Tetragonal HgZn4Te5 from first principles

The starting structure is that of ZnTe (F-43m), with 1/5 of the Zn replaced by Hg in one ordered arrangement.

r2SCAN: meta-GGA DFT (VASP), gave the structure
HSE06@PBE: hybrid DFT (GPAW), at the r2SCAN geometry
PBEsol: plane-wave DFT (GPAW), relaxed for itself
PET-OMat-S: machine-learned potential, relaxed for itself

Computing times, on virtual CPUs of a shared server
Method | k-points | One run
r2SCAN (VASP) | 5×5×5 | not given
r2SCAN (GPAW) | 5×5×5 | 3.7 min on 8 CPUs
PBEsol (GPAW) | 5×5×5 | 4.9 min on 2 CPUs
LAK (VASP) | 5×5×5 | not given
HSE06@PBE (GPAW) | 3×3×3 | 2.9 min on 4 CPUs
PET-OMat-S | n/a | under 1 s on 1 CPU
One run is the wall time to compute the 10-atom cell from scratch, at fixed geometry with those k-points, plus any analysis of its bands, orbitals and charges, which differs between methods.

Spin-orbit coupling is left out of the properties listed below, though the crystal holds Hg and Te.

The crystal is tetragonal, I-4 (No. 82), with a = 9.795 Å, c = 6.208 Å. Its sites are Zn 8g (0.304, 0.100, 0.000); Te 2c (0, 1/2, 1/4), 8g (0.394, 0.291, 0.266); Hg 2b (0, 0, 1/2). Zn has 4 Te at 2.65 to 2.66 Å; Hg has 4 Te at 2.83 Å.

Property | Method and value
Band gap (eV) | r2SCAN gives 1.26, HSE06@PBE gives 1.58, PBEsol gives 0.83
Formation energy (eV/atom) | r2SCAN gives −0.490, PBEsol gives −0.354, PET-OMat-S gives −0.409
Volume per atom (Å³) | r2SCAN gives 29.78, PBEsol gives 28.97, PET-OMat-S gives 30.86
Bulk modulus (GPa) | PET-OMat-S gives 41
Harmonic-mean electron mass (m_e) | r2SCAN gives 0.091, PBEsol gives 0.063
Harmonic-mean hole mass (m_e) | r2SCAN gives 0.19, PBEsol gives 0.15

In r2SCAN the gap is direct; the valence edge is mainly Te p; the conduction edge is mainly Te s and Zn s.

At 0 K, PET-OMat-S finds no imaginary vibration in a supercell of 80 atoms.